Relaxed structures: Bi2MoO6

Hydrostatic pressure was applied to Bi2MoO6. The atoms and the lattice relaxed at each pressure.

Bi2MoO6 (Cmce), unstable to distortion according to a learned potential, relaxed in PBEsol (VASP):
{"group": "Cmce", "cell": {"a": 5.352, "b": 16.509, "c": 5.391}, "sites": [["Bi", "8f", 0, 0.172, 0.4789], ["Mo", "4a", 0, 0, 0], ["O", "8e", 0.25, 0.0189, 0.75], ["O", "8e", 0.25, 0.2487, 0.75], ["O", "8f", 0, 0.1109, 0.0765]]}

Bi2MoO6 (Cmce), at 4 GPa, relaxed in PBEsol (VASP):
{"group": "Cmce", "cell": {"a": 5.314, "b": 16.088, "c": 5.375}, "sites": [["Bi", "8f", 0, 0.1707, 0.4827], ["Mo", "4a", 0, 0, 0], ["O", "8e", 0.25, 0.0188, 0.75], ["O", "8e", 0.25, 0.2474, 0.75], ["O", "8f", 0, 0.1136, 0.0715]]}

Bi2MoO6 (Cmce), at 8 GPa, relaxed in PBEsol (VASP):
{"group": "Cmce", "cell": {"a": 5.284, "b": 15.705, "c": 5.362}, "sites": [["Bi", "8f", 0, 0.1695, 0.4849], ["Mo", "4a", 0, 0, 0], ["O", "8e", 0.25, 0.0185, 0.75], ["O", "8e", 0.25, 0.2463, 0.75], ["O", "8f", 0, 0.1163, 0.0667]]}

Bi2MoO6 (Cmce), at 12 GPa, relaxed in PBEsol (VASP):
{"group": "Cmce", "cell": {"a": 5.264, "b": 15.348, "c": 5.353}, "sites": [["Bi", "8f", 0, 0.1685, 0.4863], ["Mo", "4a", 0, 0, 0], ["O", "8e", 0.25, 0.0181, 0.75], ["O", "8e", 0.25, 0.2453, 0.75], ["O", "8f", 0, 0.1188, 0.0619]]}
